Computed properties of Zr3TiN (C2/m)

The starting structure is a calculated one from the Alexandria database (agm003729772).

How was it computed?
VASP relaxed the cell in r2SCAN, with PBE PAW potentials (N, Ti_sv, Zr_sv), a 520 eV cutoff, Gaussian smearing of 0.1 eV. That geometry also served for BEEF-vdW (VASP). A copy was also relaxed with PBEsol (Quantum ESPRESSO) and the machine-learned potential PET-OMat-S.

Computing times, on virtual CPUs of a shared Intel Xeon server
Method | k-points | One run
r2SCAN (VASP) | 6×6×7 | not given
r2SCAN (GPAW) | 6×6×7 | 31 min on 8 CPUs
PBEsol (Quantum ESPRESSO) | 6×6×7 | not given
BEEF-vdW (VASP) | 6×6×7 | not given
PET-OMat-S | n/a | under 1 s on 1 CPU
PBEsol+DMFT (w2dynamics) | 6×6×6 | not given
One run is the wall time to compute the 10-atom cell from scratch, at fixed geometry with those k-points, plus any analysis of its bands, orbitals and charges, which differs between methods. DMFT's k-points and times are for primitive cells, which can have fewer atoms, and one run covers its bands and all the iterations of its loop.

A machine-learned potential finds that this structure, once disturbed, distorts and gains at least 18 meV per atom. BEEF-vdW is a GGA with nonlocal correlation for dispersion forces, fitted with surface chemistry in mind. The density of states is a broadened average over interpolated bands, and can be 20% or more from the value at the Fermi level itself.

What does the calculation predict?
Method | Formation energy (eV/atom) | Volume per atom (Å³) | Density of states within 0.4 eV of E_F (states/eV per atom)
r2SCAN | −0.807 | 18.32 | 0.93
PBEsol | −0.804 | 17.68 | 0.99
PET-OMat-S | −0.712 | 18.36 | n/a
BEEF-vdW | n/a | n/a | 1.02

It has no band gap in r2SCAN, and the states at the Fermi level are mainly Zr d and Ti d. Dynamical mean-field theory (PBEsol+DMFT in w2dynamics; U = 4.6 eV and J = 0.57 eV on Ti d; a static U of 6 eV on N p) describes the paramagnet at 600 K. Such results depend on U and J, and some true Mott insulators stay metals. The paramagnet is a Fermi liquid. It has a mass enhancement of 1.1 and no large unscreened d moment.

What is known of its stability?
At 0 K, PET-OMat-S finds it unstable against strain.

Where are the atoms?
The crystal is monoclinic (C2/m). Its primitive cell in POSCAR format:
Zr3TiN
1.0
3.7471 -4.978 0.0026
3.7471 4.978 0.0026
-3.5276 0 4.9085
N Ti Zr
2 2 6
Direct
0.2601 0.2601 0.7613
0.7399 0.7399 0.2387
0.4436 0.4436 0.1844
0.5564 0.5564 0.8156
0.0633 0.0633 0.3036
0.9367 0.9367 0.6964
0.0212 0.4766 0.7519
0.9788 0.5234 0.2481
0.5234 0.9788 0.2481
0.4766 0.0212 0.7519